Crystal record: Mn2NbVO7 (Ima2)

The starting structure is that of Cd2Nb2O7 (Ima2), with the Nb on one of its sites replaced by V, and Cd replaced by Mn.

VASP relaxed the atoms and the lattice in PBE+U, with PBE PAW potentials (O, V_pv, Mn_pv, Nb_pv), a 520 eV cutoff, Gaussian smearing of 0.05 eV, U = 3.25 eV on V d, U = 3.9 eV on Mn d and 4×4×4 k-points along the computed cell's own vectors. r2SCAN was run once at that geometry, with no U, from the same starting spins. The spins are collinear and spin–orbit coupling is left out, so no moment has an orbital part. An atom's moment is the part within a sphere round it, so the atoms' moments needn't add up to the cell's. In a test, such moments on V to Ni lay typically 0.2 to 0.4 μB from measured ordered moments. In a test, a search of spin orders like the one below ended with antiparallel spins for three in four known antiferromagnets, and with parallel ones for seven in eight ferromagnets.

Computing times, on virtual CPUs of a shared Intel Xeon server
Method | k-points | Work | Runs | Total CPU time
PBE+U (VASP) | 4×4×4 | 1 cell of 22 atoms, relaxed | 6 | 2.9 h
r2SCAN (VASP) | 4×4×4 | 1 cell of 22 atoms, fixed geometry | 1 | 59 min
A total includes any relaxation, mostly from another method's geometry, and further runs for band edges, spin states, other properties or references, whose cells and meshes can differ.

The PBE+U formation energy is against the pure elements, each relaxed by the same method but with no U on V or Mn. It includes the fitted corrections of Wang et al. (2021) that the Materials Project uses: −0.687 eV for each O, −1.700 eV for each V and −1.668 eV for each Mn. In a test on known compounds, such values lay typically 0.05 eV per atom from measured enthalpies, and over 0.18 in one case of ten. It doesn't show whether the crystal is stable against other compounds.

The crystal is orthorhombic, Ima2 (No. 46), with a = 7.037 Å, b = 10.159 Å, c = 7.430 Å. These and the sites are of the conventional cell, and the computed one has 22 atoms.

Element | Site | Position | Spin moment in PBE+U (μB) | Spin moment in r2SCAN (μB)
O | 8c | 0.5393, 0.1267, 0.2020 | 0.00 | 0.00
O | 4b | 1/4, 0.1305, 0.4949 | −0.01 | −0.01
O | 4b | 1/4, 0.0537, 0.0215 | 0.00 | 0.00
O | 4b | 1/4, 0.6637, 0.0051 | −0.01 | −0.02
O | 8c | 0.0531, 0.6258, 0.3334 | −0.01 | −0.01
V | 4a | 0, 0, 0.9890 | 0.08 | 0.12
Mn | 4b | 1/4, 0.2335, 0.2264 | 4.63 | 4.53
Mn | 4a | 0, 0, 0.4637 | −4.64 | −4.55
Nb | 4b | 3/4, 0.2462, 0.2284 | −0.01 | −0.02

Net spin moment of the 22-atom cell: PBE+U gives 0.00 μB, r2SCAN gives 0.00 μB
Formation energy: PBE+U gives −2.408 eV/atom
Volume: PBE+U gives 12.07 Å³ per atom

In PBE+U the state given has antiparallel spins that cancel, and a gap at the computed k-points. Its spins started with sizes of 5 μB on Mn. The crystal was first relaxed from a start with parallel spins, and two other patterns of signs were then tried at that geometry. The lower lay 2 meV per atom of Mn below the first state, so it was relaxed in its turn and is the one given. The first had parallel spins, with a net moment of 20.00 μB for this cell. So small a difference leaves the true order open. The relaxation kept the symmetry of the atoms and their starting spins. Any distortions of under 0.02 Å were then averaged out.